Relaxed structures: Bi2Sb4Te9

Biaxial strain was applied to a sheet of Bi2Sb4Te9 in its plane. Positive strain is tensile. Only the atoms relaxed in the strained cells.

A sheet of Bi2Sb4Te9, relaxed in PBE (VASP):
15
Lattice="4.3479 0 0 -2.1739 11.3201 0 0 0 20.4531" pbc="T T F"
Te 0 1.256 6.525
Te 2.174 4.934 6.459
Te 0 8.897 6.504
Sb 2.174 2.498 8.209
Bi 0 6.278 8.189
Sb 2.174 10.103 8.216
Te 2.174 0 10.227
Te 0 3.741 10.212
Te 2.174 7.579 10.241
Sb 0 1.218 12.237
Sb 0 8.822 12.244
Bi 2.174 5.042 12.264
Te 2.174 2.423 13.949
Te 2.174 10.064 13.928
Te 0 6.386 13.994

A sheet of Bi2Sb4Te9, -2% biaxial strain in its plane, relaxed in PBE (VASP):
15
Lattice="4.2612 0 0 -2.1306 11.0956 0 0 0 20.4531" pbc="T T F"
Te 2.131 4.842 6.383
Te 0 8.719 6.43
Te 0 1.229 6.451
Sb 2.131 2.45 8.17
Bi 0 6.156 8.155
Sb 2.131 9.899 8.181
Te 2.131 0 10.227
Te 0 3.663 10.208
Te 2.131 7.433 10.245
Sb 0 1.196 12.272
Bi 2.131 4.94 12.298
Sb 0 8.645 12.283
Te 2.131 2.377 14.023
Te 2.131 9.867 14.002
Te 0 6.254 14.07

A sheet of Bi2Sb4Te9, -1% biaxial strain in its plane, relaxed in PBE (VASP):
15
Lattice="4.3047 0 0 -2.1524 11.2088 0 0 0 20.4531" pbc="T T F"
Te 2.152 4.888 6.422
Te 0 1.242 6.488
Te 0 8.808 6.468
Sb 2.152 2.474 8.19
Bi 0 6.218 8.173
Sb 2.152 10.002 8.199
Te 2.152 0 10.227
Te 0 3.702 10.21
Te 2.152 7.507 10.243
Sb 0 1.207 12.254
Bi 2.152 4.991 12.28
Sb 0 8.735 12.264
Te 2.152 2.401 13.986
Te 0 6.321 14.031
Te 2.152 9.967 13.965

A sheet of Bi2Sb4Te9, +1% biaxial strain in its plane, relaxed in PBE (VASP):
15
Lattice="4.3917 0 0 -2.1958 11.4352 0 0 0 20.4531" pbc="T T F"
Te 2.196 4.981 6.499
Te 0 8.989 6.542
Te 0 1.27 6.563
Sb 2.196 2.523 8.23
Bi 0 6.342 8.207
Sb 2.196 10.207 8.235
Te 2.196 0 10.227
Te 0 3.782 10.213
Te 2.196 7.653 10.24
Sb 0 1.228 12.219
Bi 2.196 5.094 12.246
Sb 0 8.912 12.223
Te 2.196 2.446 13.911
Te 2.196 10.165 13.89
Te 0 6.454 13.955

A sheet of Bi2Sb4Te9, +2% biaxial strain in its plane, relaxed in PBE (VASP):
15
Lattice="4.4352 0 0 -2.2176 11.5484 0 0 0 20.4531" pbc="T T F"
Te 2.218 5.026 6.535
Te 0 1.284 6.601
Te 0 9.079 6.578
Bi 0 6.402 8.223
Sb 2.218 2.548 8.25
Sb 2.218 10.309 8.251
Te 2.218 0 10.227
Te 0 3.824 10.216
Te 2.218 7.725 10.237
Sb 0 1.239 12.202
Bi 2.218 5.146 12.23
Sb 0 9 12.203
Te 2.218 2.469 13.875
Te 0 6.522 13.918
Te 2.218 10.265 13.852
